Relaxed structures: PdPt2Co3O6

Hydrostatic pressure was applied to PdPt2Co3O6. The atoms and the lattice relaxed at each pressure.

PdPt2Co3O6 (C2/m), relaxed in r2SCAN (VASP):
{"group": "C2/m", "cell": {"a": 4.897, "b": 8.482, "c": 6.155, "beta": 105.38}, "sites": [["Co", "2d", 0, 0.5, 0.5], ["Co", "4h", 0, 0.1663, 0.5], ["O", "4i", 0.1128, 0, 0.3377], ["O", "8j", 0.112, 0.3332, 0.3365], ["Pd", "2a", 0, 0, 0], ["Pt", "4g", 0, 0.3333, 0]]}

PdPt2Co3O6 (C2/m), relaxed in r2SCAN+rVV10 (VASP):
{"group": "C2/m", "cell": {"a": 4.881, "b": 8.453, "c": 6.146, "beta": 105.35}, "sites": [["Co", "2d", 0, 0.5, 0.5], ["Co", "4h", 0, 0.1663, 0.5], ["O", "4i", 0.1127, 0, 0.3373], ["O", "8j", 0.112, 0.3332, 0.3364], ["Pd", "2a", 0, 0, 0], ["Pt", "4g", 0, 0.3333, 0]]}

PdPt2Co3O6 (C2/m), at 4 GPa, relaxed in r2SCAN (VASP):
{"group": "C2/m", "cell": {"a": 4.865, "b": 8.427, "c": 6.136, "beta": 105.33}, "sites": [["Co", "2d", 0, 0.5, 0.5], ["Co", "4h", 0, 0.1663, 0.5], ["O", "4i", 0.1126, 0, 0.3371], ["O", "8j", 0.1119, 0.3332, 0.3361], ["Pd", "2a", 0, 0, 0], ["Pt", "4g", 0, 0.3333, 0]]}

PdPt2Co3O6 (C2/m), at 4 GPa, relaxed in PBEsol (VASP):
{"group": "C2/m", "cell": {"a": 4.838, "b": 8.38, "c": 6.095, "beta": 105.35}, "sites": [["Co", "2d", 0, 0.5, 0.5], ["Co", "4h", 0, 0.1664, 0.5], ["O", "4i", 0.1127, 0, 0.3375], ["O", "8j", 0.1118, 0.3332, 0.3358], ["Pd", "2a", 0, 0, 0], ["Pt", "4g", 0, 0.3333, 0]]}

PdPt2Co3O6 (C2/m), at 8 GPa, relaxed in r2SCAN (VASP):
{"group": "C2/m", "cell": {"a": 4.836, "b": 8.377, "c": 6.118, "beta": 105.28}, "sites": [["Co", "2d", 0, 0.5, 0.5], ["Co", "4h", 0, 0.1664, 0.5], ["O", "4i", 0.1124, 0, 0.3364], ["O", "8j", 0.1118, 0.3332, 0.3357], ["Pd", "2a", 0, 0, 0], ["Pt", "4g", 0, 0.3333, 0]]}

PdPt2Co3O6 (C2/m), at 8 GPa, relaxed in PBEsol (VASP):
{"group": "C2/m", "cell": {"a": 4.809, "b": 8.329, "c": 6.079, "beta": 105.29}, "sites": [["Co", "2d", 0, 0.5, 0.5], ["Co", "4h", 0, 0.1664, 0.5], ["O", "4i", 0.1125, 0, 0.3368], ["O", "8j", 0.1116, 0.3332, 0.3353], ["Pd", "2a", 0, 0, 0], ["Pt", "4g", 0, 0.3333, 0]]}

PdPt2Co3O6 (C2/m), at 16 GPa, relaxed in r2SCAN (VASP):
{"group": "C2/m", "cell": {"a": 4.783, "b": 8.285, "c": 6.087, "beta": 105.19}, "sites": [["Co", "2d", 0, 0.5, 0.5], ["Co", "4h", 0, 0.1664, 0.5], ["O", "4i", 0.112, 0, 0.3353], ["O", "8j", 0.1115, 0.3332, 0.335], ["Pd", "2a", 0, 0, 0], ["Pt", "4g", 0, 0.3333, 0]]}

PdPt2Co3O6 (C2/m), at 16 GPa, relaxed in PBEsol (VASP):
{"group": "C2/m", "cell": {"a": 4.756, "b": 8.238, "c": 6.05, "beta": 105.2}, "sites": [["Co", "2d", 0, 0.5, 0.5], ["Co", "4h", 0, 0.1664, 0.5], ["O", "4i", 0.1121, 0, 0.3356], ["O", "8j", 0.1114, 0.3332, 0.3345], ["Pd", "2a", 0, 0, 0], ["Pt", "4g", 0, 0.3333, 0]]}

PdPt2Co3O6 (C2/m), at 16 GPa, relaxed in r2SCAN+rVV10 (VASP):
{"group": "C2/m", "cell": {"a": 4.77, "b": 8.262, "c": 6.081, "beta": 105.16}, "sites": [["Co", "2d", 0, 0.5, 0.5], ["Co", "4h", 0, 0.1664, 0.5], ["O", "4i", 0.1119, 0, 0.335], ["O", "8j", 0.1114, 0.3332, 0.3348], ["Pd", "2a", 0, 0, 0], ["Pt", "4g", 0, 0.3333, 0]]}
